Computed properties of Bi2Sc2Al2O9 (Pbam)

This crystal was modelled from Bi2Ga2Al2O9 (Pbam) by replacing Ga by Sc.

How was it computed?
We optimised the atoms and lattice with plane-wave PBEsol in VASP, keeping the symmetry. For comparison we relaxed it with the machine-learned potential SevenNet-0.

Computing times, on virtual CPUs of a shared server
Method | k-points | One run
PBEsol (VASP) | 3×3×4 | 5.8 min on 4 CPUs
SevenNet-0 | n/a | under 1 s on 1 CPU
One run is the wall time to compute the 30-atom cell from scratch, at fixed geometry with those k-points, plus any analysis of its bands, orbitals and charges, which differs between methods.

Spin-orbit coupling is left out of the properties listed below, though the crystal holds Bi.

Where are the atoms?
data_Bi2Sc2Al2O9
_symmetry_space_group_name_H-M 'Pbam'
_symmetry_Int_Tables_number 55
_cell_length_a 7.86
_cell_length_b 8.418
_cell_length_c 6.004
_cell_angle_alpha 90
_cell_angle_beta 90
_cell_angle_gamma 90
loop_
_atom_site_label
_atom_site_fract_x
_atom_site_fract_y
_atom_site_fract_z
O1 0.3597 0.0823 0.5
O2 0.1414 0.3191 0.267
O3 0.3892 0.1058 0
O4 0 0 0
Al1 0 0.5 0.2462
Sc1 0.1502 0.1812 0
Bi1 0.3398 0.3386 0.5

Sc has 4 O at 1.93 to 1.98 Å; Al has 6 O at 1.89 to 2.00 Å; Bi has 3 O at 2.10 to 2.16 Å.

What is known of its stability?
At 0 K, SevenNet-0 finds it unstable, with imaginary vibration at the zone centre (down to 38i cm⁻¹).

What does the calculation predict?
Property | PBEsol | SevenNet-0
Band gap (eV) | 2.85 | n/a
Formation energy (eV/atom) | −2.614 | n/a
Volume per atom (Å³) | 13.24 | 13.81
Bulk modulus (GPa) | n/a | 82
Harmonic-mean electron mass (m_e) | 0.736 | n/a
Harmonic-mean hole mass (m_e) | 1.40 | n/a

In PBEsol the gap is direct; the valence edge is mainly O p; the conduction edge is mainly Bi p and O p.